Trigonal Mg2SeBr2 from first principles

The starting structure is a calculated one from the Alexandria database (agm005897208).

Method
r2SCAN+D3(BJ): meta-GGA DFT (VASP), gave the structure
rev-vdW-DF2: plane-wave DFT (VASP), relaxed for itself

Computing times, on virtual CPUs of a shared Intel Xeon server
Method | k-points | One run
r2SCAN+D3(BJ) (VASP) | 8×8×3 | 62 s on 1 CPU
rev-vdW-DF2 (VASP) | 8×8×3 | 31 s on 1 CPU
TM (VASP) | 8×8×3 | 60 s on 1 CPU
r2SCAN+D4 (VASP) | 8×8×3 | 1.8 min on 1 CPU
HSE06+D3(BJ) (VASP) | 4×4×2 | 80 s on 1 CPU
RS-DDH (VASP) | 4×4×2 | 1.9 min on 1 CPU
HSE06+BSE (VASP) | 9×9×3 | 14 min on 16 CPUs
One run is the wall time to compute the 5-atom cell from scratch, at fixed geometry with those k-points, plus any analysis of its bands, orbitals and charges, which differs between methods. One run of RS-DDH (VASP) leaves out the run for its permittivity. The time of a method with +BSE in its name includes its semilocal bands and screening, but not the run whose gap it borrows.

The formation energy's elemental references include the Br2 molecule. For the thermal conductivity, force constants were fitted to randomly displaced supercells, with k-meshes of their own, for the phonons' Boltzmann equation with three-phonon, four-phonon and isotope scattering. The crystal is perfect, ordered and at its 0 K volume, and conduction and scattering by electrons are left out. With r2SCAN or PBEsol, half of about 90 measured crystals came within a fifth and nine in ten within a factor of 2, not counting the softest and most anharmonic, for which no value is given. Heat that tunnels between modes is added, by Wigner's formula. Where no program gave Born charges under r2SCAN, PBEsol's were used, which in eleven tests changed a value by up to 4%. In about ten layered crystals, r2SCAN with dispersion was typically 40% too high along the layers, and 0.8 to 2.2 times the measured value across them. A learned potential lacks long-range dipole forces, and is typically 10 to 25% from DFT.

Structure
data_Mg2SeBr2
_symmetry_space_group_name_H-M 'P-3m1'
_symmetry_Int_Tables_number 164
_cell_length_a 3.828
_cell_length_b 3.828
_cell_length_c 9.39
_cell_angle_alpha 90
_cell_angle_beta 90
_cell_angle_gamma 120
loop_
_atom_site_label
_atom_site_fract_x
_atom_site_fract_y
_atom_site_fract_z
Mg1 0.3333 0.6667 0.168
Se1 0 0 0
Br1 0.6667 0.3333 0.3263

Properties
Property | Method and value
Band gap (eV) | r2SCAN+D3(BJ) gives 3.68, rev-vdW-DF2 gives 2.95
Formation energy (eV/atom) | r2SCAN+D3(BJ) gives −1.738, rev-vdW-DF2 gives −1.587
Volume per atom (Å³) | r2SCAN+D3(BJ) gives 23.83, rev-vdW-DF2 gives 24.21
Mean lattice thermal conductivity at 300 K (W/(m K)) | r2SCAN+D3(BJ) gives 3.94, rev-vdW-DF2 gives 3.54

In r2SCAN+D3(BJ) the gap is indirect; the valence edge is mainly Se p; the conduction edge is mainly Mg s. Excitons were added by the Bethe-Salpeter equation (HSE06+BSE, in VASP), on r2SCAN bands moved rigidly to the gap of HSE06+D3(BJ). The equation's k-mesh and limited bands can put its refractive index 5% off, or 10% near the absorption edge. HSE06's gap is often 1 to 3 eV too narrow in a wide-gap crystal, and about 1 eV in a thin film, which puts the excitons too low by as much, and an index up to 15% too high. In HSE06+BSE, the mean refractive index at 589 nm is 2.25.

Stability
At 0 K, r2SCAN+D3(BJ) finds no imaginary vibration at the zone centre.